Relaxed structures: CdGeP2

In CdGeP2, a fraction x of the Cd atoms was replaced by Mg. Every composition used one cell of 8 atoms with 2 of these sites, and the atoms and the lattice relaxed.

CdGeP2 (I-42d), relaxed in PBEsol+D3 (SIESTA):
{"group": "I-42d", "cell": {"a": 5.693, "c": 10.852}, "sites": [["Cd", "4a", 0, 0, 0], ["Ge", "4b", 0, 0, 0.5], ["P", "8d", 0.2228, 0.75, 0.625]]}

MgCdGe2P4 (I-4), relaxed in PBEsol+D3 (SIESTA):
{"group": "I-4", "cell": {"a": 5.72, "c": 10.726}, "sites": [["Cd", "2d", 0, 0.5, 0.75], ["Ge", "2b", 0, 0, 0.5], ["Ge", "2c", 0, 0.5, 0.25], ["Mg", "2a", 0, 0, 0], ["P", "8g", 0.2226, 0.2517, 0.3761]]}

MgGeP2 (I-42d), relaxed in PBEsol+D3 (SIESTA):
{"group": "I-42d", "cell": {"a": 5.76, "c": 10.564}, "sites": [["Ge", "4b", 0, 0, 0.5], ["Mg", "4a", 0, 0, 0], ["P", "8d", 0.2223, 0.75, 0.625]]}
